Crystal record: CaAg4ZnGa2 (R-3m)

The starting structure is a calculated one from the Alexandria database (agm004798541).

How was it computed?
The geometry is from PBEsol (our DFT code, 420 eV cutoff) under symmetry constraints. Values from the machine-learned potential PET-OMAD-S follow a separate relaxation.

Computing times, on virtual CPUs of a shared AMD EPYC server
Method | k-points | One run
PBEsol (our DFT code) | 10×10×10 | 1.7 min on 1 CPU
r2SCAN (GPAW) | 10×10×10 | not given
HSE06 (our DFT code) | 10×10×10 | 54 s on 16 CPUs
HISS (our DFT code) | 10×10×10 | 68 s on 16 CPUs
PET-OMAD-S | n/a | under 1 s on 1 CPU
One run is the wall time to compute the 8-atom cell from scratch, at fixed geometry with those k-points, plus any analysis of its bands, orbitals and charges, which differs between methods.

The density of states is a broadened average over interpolated bands, and can be 20% or more from the value at the Fermi level itself.

Where are the atoms?
The crystal is trigonal (R-3m). Its primitive cell in fractional coordinates:
a, b, c = 4.459, 4.459, 8.893 Å; α, β, γ = 104.52°, 104.52°, 60°
Ca 0 0 0
Zn 0.5 0.5 0.5
Ga 0.2506 0.2506 0.7519
Ga 0.7494 0.7494 0.2481
Ag 0.1334 0.1334 0.4003
Ag 0.8666 0.8666 0.5997
Ag 0.4004 0.4004 0.2013
Ag 0.5996 0.5996 0.7987

What does the calculation predict?
Property | PBEsol | PET-OMAD-S
Formation energy (eV/atom) | −0.152 | −0.154
Volume per atom (Å³) | 18.32 | 18.33
Bulk modulus (GPa) | 68 | 65
Density of states at E_F (states/eV per atom) | 0.33 | n/a
Shear modulus (GPa) | 20 | 20
Debye temperature from elasticity (K) | 207 | 204
Highest phonon at Γ (cm⁻¹) | 209 | 211

It has no band gap in PBEsol. It has none in HSE06 or HISS either.

What is known of its stability?
At 0 K, PBEsol finds no imaginary vibration at the zone centre, though PET-OMAD-S finds a vibration that is very soft or unstable.